Relaxed structures: GeSi7

In GeSi7, one Si atom in 28 (site 1 of 7) was replaced by Mg, Ga or In. All runs used one cell of 32 atoms, in which the atoms and the lattice relaxed.

Mg substituting for Si (site 1 of 7) in GeSi7 (R3m), 1 in 28, spin-polarized, relaxed in PBEsol (VASP):
{"group": "R3m", "cell": {"a": 7.719, "c": 38.404}, "sites": [["Ge", "3a", 0, 0, 0.4369], ["Ge", "9b", 0.0153, 0.5076, 0.4345], ["Mg", "3a", 0, 0, 0.1302], ["Si", "3a", 0, 0, 0.1949], ["Si", "3a", 0, 0, 0.3738], ["Si", "3a", 0, 0, 0.6252], ["Si", "3a", 0, 0, 0.6853], ["Si", "3a", 0, 0, 0.8754], ["Si", "3a", 0, 0, 0.9373], ["Si", "9b", 0.0002, 0.5001, 0.1882], ["Si", "9b", 0.0004, 0.5002, 0.1263], ["Si", "9b", 0.0033, 0.5016, 0.3727], ["Si", "9b", 0.167, 0.3339, 0.9577], ["Si", "9b", 0.167, 0.3339, 0.0196], ["Si", "9b", 0.1682, 0.3364, 0.21], ["Si", "9b", 0.1687, 0.3375, 0.2712]]}

Ga substituting for Si (site 1 of 7) in GeSi7 (R3m), 1 in 28, relaxed in PBEsol (VASP):
{"group": "R3m", "cell": {"a": 7.72, "c": 38.009}, "sites": [["Ga", "3a", 0, 0, 0.1276], ["Ge", "3a", 0, 0, 0.4374], ["Ge", "9b", 0.0008, 0.5004, 0.4366], ["Si", "3a", 0, 0, 0.1896], ["Si", "3a", 0, 0, 0.3741], ["Si", "3a", 0, 0, 0.6249], ["Si", "3a", 0, 0, 0.6863], ["Si", "3a", 0, 0, 0.8753], ["Si", "3a", 0, 0, 0.9374], ["Si", "9b", 0.0001, 0.5001, 0.6868], ["Si", "9b", 0.0002, 0.5001, 0.188], ["Si", "9b", 0.0017, 0.5009, 0.3738], ["Si", "9b", 0.1668, 0.3335, 0.958], ["Si", "9b", 0.1668, 0.3336, 0.2091], ["Si", "9b", 0.1674, 0.3348, 0.2709], ["Si", "9b", 0.1676, 0.3352, 0.4593]]}

In substituting for Si (site 1 of 7) in GeSi7 (R3m), 1 in 28, spin-polarized, relaxed in PBEsol (VASP):
{"group": "R3m", "cell": {"a": 7.744, "c": 38.257}, "sites": [["Ge", "3a", 0, 0, 0.437], ["Ge", "9b", 0.0155, 0.5078, 0.4351], ["In", "3a", 0, 0, 0.1286], ["Si", "3a", 0, 0, 0.1937], ["Si", "3a", 0, 0, 0.3739], ["Si", "3a", 0, 0, 0.625], ["Si", "3a", 0, 0, 0.6855], ["Si", "3a", 0, 0, 0.8754], ["Si", "3a", 0, 0, 0.9374], ["Si", "9b", 0.0033, 0.5016, 0.373], ["Si", "9b", 0.1668, 0.3336, 0.0199], ["Si", "9b", 0.1668, 0.3336, 0.9579], ["Si", "9b", 0.1668, 0.3337, 0.5214], ["Si", "9b", 0.1669, 0.3338, 0.4594], ["Si", "9b", 0.1682, 0.3365, 0.2713], ["Si", "9b", 0.1684, 0.3368, 0.2099]]}
